Relaxed structures: FeNi6Ge

One point defect at a time was put into FeNi6Ge: Ni vacancy (next to 4 Fe and 8 Ni); Ge vacancy. The perfect cell has 32 atoms. Its lattice was held, and the atoms relaxed.

FeNi6Ge (P4/mmm), spin-polarized, relaxed in r2SCAN+rVV10:
{"group": "P4/mmm", "cell": {"a": 3.52, "c": 7.018}, "sites": [["Fe", "1a", 0, 0, 0], ["Ge", "1b", 0, 0, 0.5], ["Ni", "1c", 0.5, 0.5, 0], ["Ni", "1d", 0.5, 0.5, 0.5], ["Ni", "4i", 0, 0.5, 0.2464]]}

A neutral Ni vacancy (next to 4 Fe and 8 Ni) in FeNi6Ge (P4/mmm), 32-atom cell, spin-polarized, relaxed in r2SCAN:
{"group": "I4/mmm", "cell": {"a": 7.063, "c": 14.083}, "sites": [["Fe", "8h", 0.2434, 0.2434, 0.5], ["Ge", "8f", 0.25, 0.25, 0.25], ["Ni", "2a", 0, 0, 0], ["Ni", "4c", 0, 0.5, 0], ["Ni", "4d", 0, 0.5, 0.25], ["Ni", "4e", 0, 0, 0.2496], ["Ni", "16n", 0, 0.2477, 0.3766], ["Ni", "16n", 0, 0.2501, 0.1224]]}

A neutral Ni vacancy (next to 4 Fe and 8 Ni) in FeNi6Ge (P4/mmm), 32-atom cell, spin-polarized, relaxed in PBEsol:
{"group": "I4/mmm", "cell": {"a": 7.028, "c": 13.993}, "sites": [["Fe", "8h", 0.2452, 0.2452, 0.5], ["Ge", "8f", 0.25, 0.25, 0.25], ["Ni", "2a", 0, 0, 0], ["Ni", "4c", 0, 0.5, 0], ["Ni", "4d", 0, 0.5, 0.25], ["Ni", "4e", 0, 0, 0.25], ["Ni", "16n", 0, 0.2471, 0.378], ["Ni", "16n", 0, 0.2505, 0.1222]]}

A neutral Ni vacancy (next to 4 Fe and 8 Ni) in FeNi6Ge (P4/mmm), 32-atom cell, spin-polarized, relaxed in r2SCAN+rVV10:
{"group": "I4/mmm", "cell": {"a": 7.039, "c": 14.035}, "sites": [["Fe", "8h", 0.2432, 0.2432, 0.5], ["Ge", "8f", 0.25, 0.25, 0.25], ["Ni", "2a", 0, 0, 0], ["Ni", "4c", 0, 0.5, 0], ["Ni", "4d", 0, 0.5, 0.25], ["Ni", "4e", 0, 0, 0.2496], ["Ni", "16n", 0, 0.2476, 0.3766], ["Ni", "16n", 0, 0.2502, 0.1224]]}

A neutral Ge vacancy in FeNi6Ge (P4/mmm), 32-atom cell, spin-polarized, relaxed in r2SCAN:
{"group": "I4/mmm", "cell": {"a": 7.063, "c": 14.083}, "sites": [["Fe", "4d", 0, 0.5, 0.25], ["Fe", "4e", 0, 0, 0.2518], ["Ge", "2a", 0, 0, 0], ["Ge", "4c", 0, 0.5, 0], ["Ni", "8f", 0.25, 0.25, 0.25], ["Ni", "8h", 0.2461, 0.2461, 0.5], ["Ni", "16n", 0, 0.2467, 0.3749], ["Ni", "16n", 0, 0.25, 0.1262]]}

A neutral Ge vacancy in FeNi6Ge (P4/mmm), 32-atom cell, spin-polarized, relaxed in PBEsol:
{"group": "I4/mmm", "cell": {"a": 7.028, "c": 13.993}, "sites": [["Fe", "4d", 0, 0.5, 0.25], ["Fe", "4e", 0, 0, 0.2516], ["Ge", "2a", 0, 0, 0], ["Ge", "4c", 0, 0.5, 0], ["Ni", "8f", 0.25, 0.25, 0.25], ["Ni", "8h", 0.2448, 0.2448, 0.5], ["Ni", "16n", 0, 0.2469, 0.3738], ["Ni", "16n", 0, 0.2502, 0.1262]]}

A neutral Ge vacancy in FeNi6Ge (P4/mmm), 32-atom cell, spin-polarized, relaxed in r2SCAN+rVV10:
{"group": "I4/mmm", "cell": {"a": 7.039, "c": 14.035}, "sites": [["Fe", "4d", 0, 0.5, 0.25], ["Fe", "4e", 0, 0, 0.2517], ["Ge", "2a", 0, 0, 0], ["Ge", "4c", 0, 0.5, 0], ["Ni", "8f", 0.25, 0.25, 0.25], ["Ni", "8h", 0.2456, 0.2456, 0.5], ["Ni", "16n", 0, 0.2465, 0.375], ["Ni", "16n", 0, 0.2501, 0.1261]]}
